Relaxed structures: Rh6CoNiAl8

Biaxial strain was applied to Rh6CoNiAl8 in the (001) plane. Positive strain is tensile. The atoms and the rest of the lattice relaxed, so that the only stress is the imposed one.

Rh6CoNiAl8 (I4/mmm), relaxed in r2SCAN+rVV10:
{"group": "I4/mmm", "cell": {"a": 4.176, "c": 23.339}, "sites": [["Al", "8g", 0, 0.5, 0.0578], ["Al", "8g", 0, 0.5, 0.1858], ["Co", "2b", 0, 0, 0.5], ["Ni", "2a", 0, 0, 0], ["Rh", "4e", 0, 0, 0.1225], ["Rh", "4e", 0, 0, 0.2503], ["Rh", "4e", 0, 0, 0.3781]]}

Rh6CoNiAl8 (I4/mmm), relaxed in HSE06:
{"group": "I4/mmm", "cell": {"a": 4.175, "c": 23.303}, "sites": [["Al", "8g", 0, 0.5, 0.0577], ["Al", "8g", 0, 0.5, 0.1857], ["Co", "2b", 0, 0, 0.5], ["Ni", "2a", 0, 0, 0], ["Rh", "4e", 0, 0, 0.1228], ["Rh", "4e", 0, 0, 0.2505], ["Rh", "4e", 0, 0, 0.3782]]}

Rh6CoNiAl8 (I4/mmm), -1.5% biaxial strain in the (001) plane, relaxed in r2SCAN:
{"group": "I4/mmm", "cell": {"a": 4.122, "c": 23.743}, "sites": [["Al", "8g", 0, 0.5, 0.0578], ["Al", "8g", 0, 0.5, 0.1859], ["Co", "2b", 0, 0, 0.5], ["Ni", "2a", 0, 0, 0], ["Rh", "4e", 0, 0, 0.1227], ["Rh", "4e", 0, 0, 0.2505], ["Rh", "4e", 0, 0, 0.3782]]}

Rh6CoNiAl8 (I4/mmm), -1.5% biaxial strain in the (001) plane, relaxed in PBEsol:
{"group": "I4/mmm", "cell": {"a": 4.117, "c": 23.741}, "sites": [["Al", "8g", 0, 0.5, 0.0579], ["Al", "8g", 0, 0.5, 0.1859], ["Co", "2b", 0, 0, 0.5], ["Ni", "2a", 0, 0, 0], ["Rh", "4e", 0, 0, 0.1227], ["Rh", "4e", 0, 0, 0.2504], ["Rh", "4e", 0, 0, 0.3781]]}

Rh6CoNiAl8 (I4/mmm), -1.5% biaxial strain in the (001) plane, relaxed in r2SCAN+rVV10:
{"group": "I4/mmm", "cell": {"a": 4.114, "c": 23.686}, "sites": [["Al", "8g", 0, 0.5, 0.0578], ["Al", "8g", 0, 0.5, 0.1859], ["Co", "2b", 0, 0, 0.5], ["Ni", "2a", 0, 0, 0], ["Rh", "4e", 0, 0, 0.1227], ["Rh", "4e", 0, 0, 0.2505], ["Rh", "4e", 0, 0, 0.3782]]}

Rh6CoNiAl8 (I4/mmm), -1.5% biaxial strain in the (001) plane, relaxed in HSE06:
{"group": "I4/mmm", "cell": {"a": 4.113, "c": 23.564}, "sites": [["Al", "8g", 0, 0.5, 0.0577], ["Al", "8g", 0, 0.5, 0.1858], ["Co", "2b", 0, 0, 0.5], ["Ni", "2a", 0, 0, 0], ["Rh", "4e", 0, 0, 0.1229], ["Rh", "4e", 0, 0, 0.2506], ["Rh", "4e", 0, 0, 0.3783]]}

Rh6CoNiAl8 (I4/mmm), +1.5% biaxial strain in the (001) plane, relaxed in r2SCAN:
{"group": "I4/mmm", "cell": {"a": 4.248, "c": 23.136}, "sites": [["Al", "8g", 0, 0.5, 0.058], ["Al", "8g", 0, 0.5, 0.1858], ["Co", "2b", 0, 0, 0.5], ["Ni", "2a", 0, 0, 0], ["Rh", "4e", 0, 0, 0.1223], ["Rh", "4e", 0, 0, 0.2502], ["Rh", "4e", 0, 0, 0.3781]]}

Rh6CoNiAl8 (I4/mmm), +1.5% biaxial strain in the (001) plane, relaxed in PBEsol:
{"group": "I4/mmm", "cell": {"a": 4.242, "c": 23.073}, "sites": [["Al", "8g", 0, 0.5, 0.058], ["Al", "8g", 0, 0.5, 0.1858], ["Co", "2b", 0, 0, 0.5], ["Ni", "2a", 0, 0, 0], ["Rh", "4e", 0, 0, 0.1223], ["Rh", "4e", 0, 0, 0.2502], ["Rh", "4e", 0, 0, 0.378]]}

Rh6CoNiAl8 (I4/mmm), +1.5% biaxial strain in the (001) plane, relaxed in r2SCAN+rVV10:
{"group": "I4/mmm", "cell": {"a": 4.239, "c": 23.085}, "sites": [["Al", "8g", 0, 0.5, 0.0579], ["Al", "8g", 0, 0.5, 0.1858], ["Co", "2b", 0, 0, 0.5], ["Ni", "2a", 0, 0, 0], ["Rh", "4e", 0, 0, 0.1223], ["Rh", "4e", 0, 0, 0.2502], ["Rh", "4e", 0, 0, 0.3781]]}

Rh6CoNiAl8 (I4/mmm), +1.5% biaxial strain in the (001) plane, relaxed in HSE06:
{"group": "I4/mmm", "cell": {"a": 4.238, "c": 23.084}, "sites": [["Al", "8g", 0, 0.5, 0.0578], ["Al", "8g", 0, 0.5, 0.1857], ["Co", "2b", 0, 0, 0.5], ["Ni", "2a", 0, 0, 0], ["Rh", "4e", 0, 0, 0.1226], ["Rh", "4e", 0, 0, 0.2503], ["Rh", "4e", 0, 0, 0.3782]]}

Rh6CoNiAl8 (I4/mmm), +3% biaxial strain in the (001) plane, relaxed in r2SCAN:
{"group": "I4/mmm", "cell": {"a": 4.311, "c": 22.921}, "sites": [["Al", "8g", 0, 0.5, 0.0582], ["Al", "8g", 0, 0.5, 0.1858], ["Co", "2b", 0, 0, 0.5], ["Ni", "2a", 0, 0, 0], ["Rh", "4e", 0, 0, 0.1221], ["Rh", "4e", 0, 0, 0.2501], ["Rh", "4e", 0, 0, 0.3781]]}

Rh6CoNiAl8 (I4/mmm), +3% biaxial strain in the (001) plane, relaxed in PBEsol:
{"group": "I4/mmm", "cell": {"a": 4.305, "c": 22.85}, "sites": [["Al", "8g", 0, 0.5, 0.0582], ["Al", "8g", 0, 0.5, 0.1858], ["Co", "2b", 0, 0, 0.5], ["Ni", "2a", 0, 0, 0], ["Rh", "4e", 0, 0, 0.1221], ["Rh", "4e", 0, 0, 0.2501], ["Rh", "4e", 0, 0, 0.378]]}

Rh6CoNiAl8 (I4/mmm), +3% biaxial strain in the (001) plane, relaxed in r2SCAN+rVV10:
{"group": "I4/mmm", "cell": {"a": 4.302, "c": 22.871}, "sites": [["Al", "8g", 0, 0.5, 0.0582], ["Al", "8g", 0, 0.5, 0.1858], ["Co", "2b", 0, 0, 0.5], ["Ni", "2a", 0, 0, 0], ["Rh", "4e", 0, 0, 0.1221], ["Rh", "4e", 0, 0, 0.2501], ["Rh", "4e", 0, 0, 0.3781]]}

Rh6CoNiAl8 (I4/mmm), +3% biaxial strain in the (001) plane, relaxed in HSE06:
{"group": "I4/mmm", "cell": {"a": 4.301, "c": 22.887}, "sites": [["Al", "8g", 0, 0.5, 0.0581], ["Al", "8g", 0, 0.5, 0.1857], ["Co", "2b", 0, 0, 0.5], ["Ni", "2a", 0, 0, 0], ["Rh", "4e", 0, 0, 0.1224], ["Rh", "4e", 0, 0, 0.2502], ["Rh", "4e", 0, 0, 0.3782]]}

Rh6CoNiAl8 (I4/mmm), +3% biaxial strain in the (001) plane, other dimensions held, relaxed in r2SCAN:
{"group": "I4/mmm", "cell": {"a": 4.311, "c": 23.392}, "sites": [["Al", "8g", 0, 0.5, 0.0582], ["Al", "8g", 0, 0.5, 0.1858], ["Co", "2b", 0, 0, 0.5], ["Ni", "2a", 0, 0, 0], ["Rh", "4e", 0, 0, 0.1224], ["Rh", "4e", 0, 0, 0.2502], ["Rh", "4e", 0, 0, 0.3781]]}

Rh6CoNiAl8 (I4/mmm), +3% biaxial strain in the (001) plane, other dimensions held, relaxed in PBEsol:
{"group": "I4/mmm", "cell": {"a": 4.305, "c": 23.342}, "sites": [["Al", "8g", 0, 0.5, 0.0582], ["Al", "8g", 0, 0.5, 0.1858], ["Co", "2b", 0, 0, 0.5], ["Ni", "2a", 0, 0, 0], ["Rh", "4e", 0, 0, 0.1224], ["Rh", "4e", 0, 0, 0.2502], ["Rh", "4e", 0, 0, 0.378]]}

Rh6CoNiAl8 (I4/mmm), +3% biaxial strain in the (001) plane, other dimensions held, relaxed in r2SCAN+rVV10:
{"group": "I4/mmm", "cell": {"a": 4.302, "c": 23.336}, "sites": [["Al", "8g", 0, 0.5, 0.0582], ["Al", "8g", 0, 0.5, 0.1858], ["Co", "2b", 0, 0, 0.5], ["Ni", "2a", 0, 0, 0], ["Rh", "4e", 0, 0, 0.1224], ["Rh", "4e", 0, 0, 0.2502], ["Rh", "4e", 0, 0, 0.378]]}

Rh6CoNiAl8 (I4/mmm), +3% biaxial strain in the (001) plane, other dimensions held, relaxed in HSE06:
{"group": "I4/mmm", "cell": {"a": 4.301, "c": 23.297}, "sites": [["Al", "8g", 0, 0.5, 0.0581], ["Al", "8g", 0, 0.5, 0.1857], ["Co", "2b", 0, 0, 0.5], ["Ni", "2a", 0, 0, 0], ["Rh", "4e", 0, 0, 0.1227], ["Rh", "4e", 0, 0, 0.2504], ["Rh", "4e", 0, 0, 0.3782]]}
